Relaxed structures: Zn5S3Te2

In Zn5S3Te2, every Zn atom was replaced by Cd or Hg. Each began in the structure of Zn5S3Te2, and the atoms and the lattice relaxed within its symmetry.

Zn5S3Te2 (R3m), relaxed in r2SCAN (our DFT code):
{"group": "R3m", "cell": {"a": 4.023, "c": 49.253}, "sites": [["S", "3a", 0, 0, 0.3444], ["S", "3a", 0, 0, 0.5553], ["S", "3a", 0, 0, 0.9498], ["Te", "3a", 0, 0, 0.1546], ["Te", "3a", 0, 0, 0.7466], ["Zn", "3a", 0, 0, 0.2082], ["Zn", "3a", 0, 0, 0.3914], ["Zn", "3a", 0, 0, 0.6028], ["Zn", "3a", 0, 0, 0.7996], ["Zn", "3a", 0, 0, 0.9973]]}

Zn5S3Te2 (R3m), relaxed in GAM (VASP):
{"group": "R3m", "cell": {"a": 4.126, "c": 50.411}, "sites": [["S", "3a", 0, 0, 0.3445], ["S", "3a", 0, 0, 0.5556], ["S", "3a", 0, 0, 0.95], ["Te", "3a", 0, 0, 0.1546], ["Te", "3a", 0, 0, 0.7464], ["Zn", "3a", 0, 0, 0.2082], ["Zn", "3a", 0, 0, 0.3915], ["Zn", "3a", 0, 0, 0.6025], ["Zn", "3a", 0, 0, 0.7998], ["Zn", "3a", 0, 0, 0.9969]]}

Cd5S3Te2 (R3m), relaxed in r2SCAN (our DFT code):
{"group": "R3m", "cell": {"a": 4.344, "c": 53.352}, "sites": [["Cd", "3a", 0, 0, 0.0026], ["Cd", "3a", 0, 0, 0.2004], ["Cd", "3a", 0, 0, 0.3972], ["Cd", "3a", 0, 0, 0.6084], ["Cd", "3a", 0, 0, 0.792], ["S", "3a", 0, 0, 0.0504], ["S", "3a", 0, 0, 0.445], ["S", "3a", 0, 0, 0.6559], ["Te", "3a", 0, 0, 0.253], ["Te", "3a", 0, 0, 0.845]]}

Cd5S3Te2 (R3m), relaxed in PBEsol (our DFT code):
{"group": "R3m", "cell": {"a": 4.299, "c": 52.924}, "sites": [["Cd", "3a", 0, 0, 0.0027], ["Cd", "3a", 0, 0, 0.2005], ["Cd", "3a", 0, 0, 0.3972], ["Cd", "3a", 0, 0, 0.6085], ["Cd", "3a", 0, 0, 0.7919], ["S", "3a", 0, 0, 0.0504], ["S", "3a", 0, 0, 0.445], ["S", "3a", 0, 0, 0.6559], ["Te", "3a", 0, 0, 0.2529], ["Te", "3a", 0, 0, 0.845]]}

Cd5S3Te2 (R3m), relaxed in GAM (VASP):
{"group": "R3m", "cell": {"a": 4.454, "c": 54.672}, "sites": [["Cd", "3a", 0, 0, 0.0027], ["Cd", "3a", 0, 0, 0.2003], ["Cd", "3a", 0, 0, 0.3973], ["Cd", "3a", 0, 0, 0.6083], ["Cd", "3a", 0, 0, 0.7921], ["S", "3a", 0, 0, 0.0502], ["S", "3a", 0, 0, 0.4448], ["S", "3a", 0, 0, 0.6557], ["Te", "3a", 0, 0, 0.2532], ["Te", "3a", 0, 0, 0.8453]]}

Hg5S3Te2 (R3m), relaxed in r2SCAN (our DFT code):
{"group": "R3m", "cell": {"a": 4.371, "c": 53.71}, "sites": [["Hg", "3a", 0, 0, 0.2076], ["Hg", "3a", 0, 0, 0.3918], ["Hg", "3a", 0, 0, 0.6028], ["Hg", "3a", 0, 0, 0.7993], ["Hg", "3a", 0, 0, 0.9975], ["S", "3a", 0, 0, 0.3446], ["S", "3a", 0, 0, 0.5548], ["S", "3a", 0, 0, 0.9496], ["Te", "3a", 0, 0, 0.1547], ["Te", "3a", 0, 0, 0.7473]]}

Hg5S3Te2 (R3m), relaxed in PBEsol (our DFT code):
{"group": "R3m", "cell": {"a": 4.326, "c": 53.308}, "sites": [["Hg", "3a", 0, 0, 0.0024], ["Hg", "3a", 0, 0, 0.2008], ["Hg", "3a", 0, 0, 0.3972], ["Hg", "3a", 0, 0, 0.6083], ["Hg", "3a", 0, 0, 0.7923], ["S", "3a", 0, 0, 0.0504], ["S", "3a", 0, 0, 0.4453], ["S", "3a", 0, 0, 0.6554], ["Te", "3a", 0, 0, 0.2526], ["Te", "3a", 0, 0, 0.8452]]}

Hg5S3Te2 (R3m), relaxed in GAM (VASP):
{"group": "R3m", "cell": {"a": 4.514, "c": 55.285}, "sites": [["Hg", "3a", 0, 0, 0.2074], ["Hg", "3a", 0, 0, 0.3921], ["Hg", "3a", 0, 0, 0.6025], ["Hg", "3a", 0, 0, 0.7995], ["Hg", "3a", 0, 0, 0.9971], ["S", "3a", 0, 0, 0.3449], ["S", "3a", 0, 0, 0.555], ["S", "3a", 0, 0, 0.9498], ["Te", "3a", 0, 0, 0.1545], ["Te", "3a", 0, 0, 0.7472]]}
